Relaxed structures: AlCu

Films of AlCu with (110) faces were cut to different thicknesses. Each has the bulk's composition, and bare surfaces. The in-plane lattice was held at the bulk's, and all atoms relaxed.

The (110) surface of AlCu (P4/mmm), 5.9 Å film, relaxed in PBEsol (VASP):
6
Lattice="3.3538 0 0 0 3.9491 0 0 0 16.9333" pbc="T T F"
Al 0 1.975 6.411
Cu 1.677 0 6.581
Al 0 0 8.467
Cu 1.677 1.975 8.467
Cu 1.677 0 10.353
Al 0 1.975 10.522

The (110) surface of AlCu (P4/mmm), 9.8 Å film, relaxed in PBEsol (VASP):
10
Lattice="3.3538 0 0 0 3.9491 0 0 0 20.8666" pbc="T T F"
Al 0 1.975 6.356
Cu 1.677 0 6.569
Al 0 0 8.438
Cu 1.677 1.975 8.452
Cu 1.677 0 10.433
Al 0 1.975 10.433
Al 0 0 12.428
Cu 1.677 1.975 12.415
Cu 1.677 0 14.297
Al 0 1.975 14.511
